Computed properties of Fe8Co7Pt (P4/mmm)

Fe8Co7Pt was modelled from Fe8Co7Ni (P4/mmm; itself made from CoFe by substitution) by replacing Ni by Pt.

How was it computed?
PBE: plane-wave DFT (VASP), gave the structure
SevenNet-l3i5: machine-learned potential, relaxed for itself
r2SCAN: meta-GGA DFT (VASP), at the PBE geometry

Computing times, on virtual CPUs of a shared server
Method | k-points | One run
PBE (VASP) | 11×11×2 | 4.2 min on 16 CPUs
r2SCAN (VASP) | 11×11×2 | 22 min on 16 CPUs
SevenNet-l3i5 | n/a | 1.3 s on 1 CPU
One run is the wall time to compute the 16-atom cell from scratch, at fixed geometry with those k-points, plus any analysis of its bands, orbitals and charges, which differs between methods.

The density of states is a broadened average over interpolated bands, and can be 20% or more from the value at the Fermi level itself. The spins were started parallel, and another order may lie lower.

What does the calculation predict?
Formation energy (eV/atom): PBE gives −0.070, SevenNet-l3i5 gives −0.088
Spin moment per atom (μB): PBE gives 2.17, r2SCAN gives 2.32
Volume per atom (Å³): PBE gives 11.78, SevenNet-l3i5 gives 11.16
Bulk modulus (GPa): SevenNet-l3i5 gives 102
Density of states within 0.4 eV of E_F (states/eV per atom): PBE gives 0.76, r2SCAN gives 0.46

It has no band gap in PBE, and the states at the Fermi level are mainly Fe d and Co d. The force field EAM disagrees on the bulk modulus, giving 198 GPa.

What is known of its stability?
At 0 K, SevenNet-l3i5 finds it unstable, with imaginary vibration in a supercell of 64 atoms (down to 102i cm⁻¹).

Where are the atoms?
The crystal is tetragonal, P4/mmm (No. 123), with a = 2.812 Å, c = 23.839 Å. Its sites are Fe 2g (0, 0, 0.0759), 2g (0, 0, 0.1980), 2g (0, 0, 0.3189), 2g (0, 0, 0.4396); Co 2h (1/2, 1/2, 0.1387), 2h (1/2, 1/2, 0.2586), 2h (1/2, 1/2, 0.3793), 1d (1/2, 1/2, 1/2); Pt 1c (1/2, 1/2, 0).